Relaxed structures: MgMnO2

One point defect at a time was put into MgMnO2: Mn-on-Mg antisite; Mn vacancy. The perfect cell has 32 atoms. Its lattice was held, and the atoms relaxed.

A neutral Mn-on-Mg antisite in MgMnO2 (C2/m), 32-atom cell, spin-polarized, relaxed in r2SCAN (VASP):
{"group": "C2/m", "cell": {"a": 10.464, "b": 12.2, "c": 6.119, "beta": 124.69}, "sites": [["Mg", "2d", 0, 0.5, 0.5], ["Mg", "4h", 0, 0.2504, 0.5], ["Mg", "8j", 0.2495, 0.3744, 0.5006], ["Mn", "2a", 0, 0, 0], ["Mn", "2b", 0, 0.5, 0], ["Mn", "2c", 0, 0, 0.5], ["Mn", "4g", 0, 0.2519, 0], ["Mn", "8j", 0.2488, 0.3743, 0.9978], ["O", "4i", 0.2454, 0.5, 0.7354], ["O", "4i", 0.2496, 0.5, 0.261], ["O", "8j", 0.0058, 0.3754, 0.2678], ["O", "8j", 0.006, 0.129, 0.26], ["O", "8j", 0.2431, 0.2492, 0.7329]]}

A neutral Mn-on-Mg antisite in MgMnO2 (C2/m), 32-atom cell, spin-polarized, relaxed in PBEsol (VASP):
{"group": "C2/m", "cell": {"a": 10.397, "b": 12.187, "c": 6.101, "beta": 124.53}, "sites": [["Mg", "2d", 0, 0.5, 0.5], ["Mg", "4h", 0, 0.2501, 0.5], ["Mg", "8j", 0.2499, 0.3746, 0.5005], ["Mn", "2a", 0, 0, 0], ["Mn", "2b", 0, 0.5, 0], ["Mn", "2c", 0, 0, 0.5], ["Mn", "4g", 0, 0.2513, 0], ["Mn", "8j", 0.2483, 0.3744, 0.9972], ["O", "4i", 0.246, 0.5, 0.7367], ["O", "4i", 0.2496, 0, 0.7393], ["O", "8j", 0.0054, 0.1287, 0.2593], ["O", "8j", 0.0056, 0.3755, 0.2663], ["O", "8j", 0.2437, 0.2494, 0.7343]]}

A neutral Mn vacancy in MgMnO2 (C2/m), 32-atom cell, spin-polarized, relaxed in r2SCAN (VASP):
{"group": "P-1", "cell": {"a": 6.119, "b": 8.037, "c": 8.037, "alpha": 98.76, "beta": 111.75, "gamma": 111.75}, "sites": [["Mg", "1e", 0.5, 0.5, 0], ["Mg", "1f", 0.5, 0, 0.5], ["Mg", "2i", 0.4896, 0.3629, 0.6196], ["Mg", "2i", 0.4897, 0.1247, 0.8677], ["Mg", "2i", 0.4971, 0.7454, 0.755], ["Mn", "1c", 0, 0.5, 0], ["Mn", "2i", 0.0023, 0.2443, 0.2545], ["Mn", "2i", 0.0024, 0.3641, 0.6237], ["Mn", "2i", 0.0065, 0.8857, 0.1456], ["O", "2i", 0.242, 0.3677, 0.1416], ["O", "2i", 0.2427, 0.4815, 0.4849], ["O", "2i", 0.2437, 0.9846, 0.9839], ["O", "2i", 0.2501, 0.859, 0.6501], ["O", "2i", 0.2708, 0.6271, 0.8842], ["O", "2i", 0.2709, 0.7601, 0.2589], ["O", "2i", 0.2789, 0.2693, 0.7683], ["O", "2i", 0.2935, 0.1372, 0.3743]]}

A neutral Mn vacancy in MgMnO2 (C2/m), 32-atom cell, spin-polarized, relaxed in PBEsol (VASP):
{"group": "P-1", "cell": {"a": 6.101, "b": 8.009, "c": 8.009, "alpha": 99.06, "beta": 111.59, "gamma": 111.59}, "sites": [["Mg", "1e", 0.5, 0.5, 0], ["Mg", "1f", 0.5, 0, 0.5], ["Mg", "2i", 0.4909, 0.3646, 0.6206], ["Mg", "2i", 0.4918, 0.125, 0.8684], ["Mg", "2i", 0.4959, 0.7446, 0.7552], ["Mn", "1c", 0, 0.5, 0], ["Mn", "2i", 0.001, 0.3642, 0.6238], ["Mn", "2i", 0.0036, 0.2428, 0.2554], ["Mn", "2i", 0.0066, 0.89, 0.1489], ["O", "2i", 0.2402, 0.367, 0.1417], ["O", "2i", 0.241, 0.482, 0.4845], ["O", "2i", 0.243, 0.9849, 0.9844], ["O", "2i", 0.2467, 0.8579, 0.6484], ["O", "2i", 0.268, 0.7593, 0.2575], ["O", "2i", 0.2704, 0.6263, 0.8856], ["O", "2i", 0.2744, 0.2675, 0.7661], ["O", "2i", 0.2938, 0.1366, 0.3747]]}
